Relaxed structures: CuFeSeTe

Biaxial strain was applied to CuFeSeTe in the (001) plane. Positive strain is tensile. Indices refer to the conventional cell of the ordered crystal (Pmm2). On the tetragonal axes of the simpler crystal in which Se and Te aren't told apart, (001) is of the type {001}. The atoms and the rest of the lattice relaxed, so that the only stress is the imposed one.

CuFeSeTe (Pmm2), spin-polarized, relaxed in rev-vdW-DF2 (VASP):
{"group": "Pmm2", "cell": {"a": 3.883, "b": 3.884, "c": 5.707}, "sites": [["Cu", "1d", 0.5, 0.5, 0.9895], ["Fe", "1a", 0, 0, 0.9872], ["Se", "1b", 0, 0.5, 0.7352], ["Te", "1c", 0.5, 0, 0.2881]]}

CuFeSeTe (Pmm2), -1.6% biaxial strain in the (001) plane, spin-polarized, relaxed in rev-vdW-DF2 (VASP):
{"group": "Pmm2", "cell": {"a": 3.821, "b": 3.822, "c": 5.792}, "sites": [["Cu", "1d", 0.5, 0.5, 0.9895], ["Fe", "1a", 0, 0, 0.9877], ["Se", "1b", 0, 0.5, 0.7335], ["Te", "1c", 0.5, 0, 0.2893]]}

CuFeSeTe (Pmm2), -0.8% biaxial strain in the (001) plane, spin-polarized, relaxed in rev-vdW-DF2 (VASP):
{"group": "Pmm2", "cell": {"a": 3.852, "b": 3.853, "c": 5.749}, "sites": [["Cu", "1d", 0.5, 0.5, 0.9895], ["Fe", "1a", 0, 0, 0.9875], ["Se", "1b", 0, 0.5, 0.7343], ["Te", "1c", 0.5, 0, 0.2887]]}

CuFeSeTe (Pmm2), +0.8% biaxial strain in the (001) plane, spin-polarized, relaxed in rev-vdW-DF2 (VASP):
{"group": "Pmm2", "cell": {"a": 3.914, "b": 3.916, "c": 5.667}, "sites": [["Cu", "1d", 0.5, 0.5, 0.9895], ["Fe", "1a", 0, 0, 0.987], ["Se", "1b", 0, 0.5, 0.7361], ["Te", "1c", 0.5, 0, 0.2874]]}

CuFeSeTe (Pmm2), +1.6% biaxial strain in the (001) plane, spin-polarized, relaxed in rev-vdW-DF2 (VASP):
{"group": "Pmm2", "cell": {"a": 3.945, "b": 3.947, "c": 5.625}, "sites": [["Cu", "1d", 0.5, 0.5, 0.9894], ["Fe", "1a", 0, 0, 0.9868], ["Se", "1b", 0, 0.5, 0.737], ["Te", "1c", 0.5, 0, 0.2868]]}

CuFeSeTe (Pmm2), +1.6% biaxial strain in the (001) plane, other dimensions held, spin-polarized, relaxed in rev-vdW-DF2 (VASP):
{"group": "Pmm2", "cell": {"a": 3.945, "b": 3.947, "c": 5.707}, "sites": [["Cu", "1d", 0.5, 0.5, 0.9895], ["Fe", "1a", 0, 0, 0.9869], ["Se", "1b", 0, 0.5, 0.7402], ["Te", "1c", 0.5, 0, 0.2834]]}
